Relaxed structures: Li3Co2VO6

A uniaxial stress strained Li3Co2VO6 along [010]. Positive strain is tensile. Indices refer to the conventional cell of the ordered crystal (C2/m). On the hexagonal axes of the simpler crystal in which V and Co aren't told apart, [010] is of the type <11-20>. The atoms and the rest of the lattice relaxed, so that the only stress is the imposed one.

Li3Co2VO6 (C2/m), -1% uniaxial strain along [010], spin-polarized, relaxed in PBEsol (VASP):
{"group": "C2/m", "cell": {"a": 14.774, "b": 2.803, "c": 4.991, "beta": 109.39}, "sites": [["Co", "4i", 0.1675, 0, 0.5], ["Li", "2a", 0, 0, 0], ["Li", "4i", 0.1684, 0.5, 0.0089], ["O", "4i", 0.0841, 0, 0.7322], ["O", "4i", 0.0876, 0.5, 0.2748], ["O", "4i", 0.2469, 0.5, 0.7136], ["V", "2d", 0, 0.5, 0.5]]}

Li3Co2VO6 (C2/m), -2% uniaxial strain along [010], spin-polarized, relaxed in PBEsol (VASP):
{"group": "C2/m", "cell": {"a": 14.814, "b": 2.774, "c": 5.004, "beta": 109.45}, "sites": [["Co", "4i", 0.1675, 0, 0.5], ["Li", "2a", 0, 0, 0], ["Li", "4i", 0.1682, 0.5, 0.0089], ["O", "4i", 0.0845, 0, 0.7324], ["O", "4i", 0.0871, 0.5, 0.2741], ["O", "4i", 0.2473, 0.5, 0.7139], ["V", "2d", 0, 0.5, 0.5]]}

Li3Co2VO6 (C2/m), -3% uniaxial strain along [010], spin-polarized, relaxed in PBEsol (VASP):
{"group": "C2/m", "cell": {"a": 14.854, "b": 2.746, "c": 5.017, "beta": 109.47}, "sites": [["Co", "4i", 0.1675, 0, 0.5], ["Li", "2a", 0, 0, 0], ["Li", "4i", 0.1679, 0.5, 0.0088], ["O", "4i", 0.0849, 0, 0.7326], ["O", "4i", 0.0867, 0.5, 0.2735], ["O", "4i", 0.2477, 0.5, 0.7142], ["V", "2d", 0, 0.5, 0.5]]}

Li3Co2VO6 (C2/m), -3% uniaxial strain along [010], other dimensions held, spin-polarized, relaxed in PBEsol (VASP):
{"group": "C2/m", "cell": {"a": 14.732, "b": 2.746, "c": 4.978, "beta": 109.35}, "sites": [["Co", "4i", 0.1674, 0, 0.4998], ["Li", "2a", 0, 0, 0], ["Li", "4i", 0.1682, 0.5, 0.0082], ["O", "4i", 0.0849, 0, 0.7347], ["O", "4i", 0.0868, 0.5, 0.2716], ["O", "4i", 0.2476, 0.5, 0.716], ["V", "2d", 0, 0.5, 0.5]]}
